Relaxed structures: Co3NiSi8

One point defect at a time was put into Co3NiSi8: Co vacancy (site 1 of 2); Ni interstitial; O interstitial. The perfect cell has 24 atoms. Its lattice was held, and the atoms relaxed.

Co3NiSi8 (I4/mmm), relaxed in LDA (VASP):
{"group": "I4/mmm", "cell": {"a": 5.292, "c": 10.606}, "sites": [["Co", "2b", 0, 0, 0.5], ["Co", "4d", 0, 0.5, 0.25], ["Ni", "2a", 0, 0, 0], ["Si", "16m", 0.248, 0.248, 0.3739]]}

A neutral Co vacancy (site 1 of 2) in Co3NiSi8 (I4/mmm), 24-atom cell, relaxed in LDA (VASP):
{"group": "C222", "cell": {"a": 7.484, "b": 10.606, "c": 7.484}, "sites": [["Co", "2a", 0, 0, 0], ["Co", "2b", 0, 0.5, 0], ["Co", "2c", 0, 0.5, 0.5], ["Co", "4k", 0.25, 0.25, 0.2607], ["Ni", "4k", 0.25, 0.25, 0.7506], ["Si", "8l", 0.001, 0.1229, 0.255], ["Si", "8l", 0.0018, 0.3764, 0.2494], ["Si", "8l", 0.2436, 0.1187, 0.5031], ["Si", "8l", 0.2476, 0.374, 0.0057]]}

A neutral Ni interstitial in Co3NiSi8 (I4/mmm), 24-atom cell, relaxed in LDA (VASP):
{"group": "C2/m", "cell": {"a": 7.484, "b": 10.606, "c": 7.484, "beta": 90.0}, "sites": [["Co", "4g", 0, 0.2611, 0], ["Co", "4h", 0, 0.2434, 0.5], ["Co", "4i", 0.2469, 0.5, 0.2439], ["Ni", "2b", 0, 0.5, 0], ["Ni", "4i", 0.2487, 0.5, 0.7528], ["Si", "8j", 0.002, 0.1263, 0.7529], ["Si", "8j", 0.0023, 0.3685, 0.2624], ["Si", "8j", 0.2361, 0.1319, 0.9986], ["Si", "8j", 0.248, 0.3747, 0.4977]]}

A neutral O interstitial in Co3NiSi8 (I4/mmm), 24-atom cell, relaxed in LDA (VASP):
25
Lattice="-2.6459 -2.6459 -5.3031 -2.6459 -2.6459 5.3031 -5.2918 5.2918 0" pbc="T T T"
Si -3.997 -1.328 -3.969
Si -6.617 1.338 -4.025
Co -2.683 -0.026 -2.654
Si -4.002 -3.967 -1.362
Si -6.705 -1.651 -1.434
O -6.471 -0.013 -1.439
Si -6.721 1.624 -1.443
Si -3.953 -1.396 -1.349
Si -1.351 -1.265 -1.337
Si -3.946 1.354 -1.343
Co -7.935 -2.638 0.001
Ni -5.214 -0.035 0.046
Ni -0.011 0.001 -0.004
Co -7.943 2.617 -0.009
Si -3.981 -3.959 1.32
Si -6.626 -1.35 1.35
Si -3.979 -1.388 1.321
Si -1.352 -1.349 1.304
Si -6.624 1.33 1.318
Si -3.971 1.315 1.275
Co -7.951 0.017 2.634
Co -2.678 -0.042 2.607
Co -5.343 2.647 2.581
Si -6.638 1.31 3.943
Si -4 -1.406 3.964
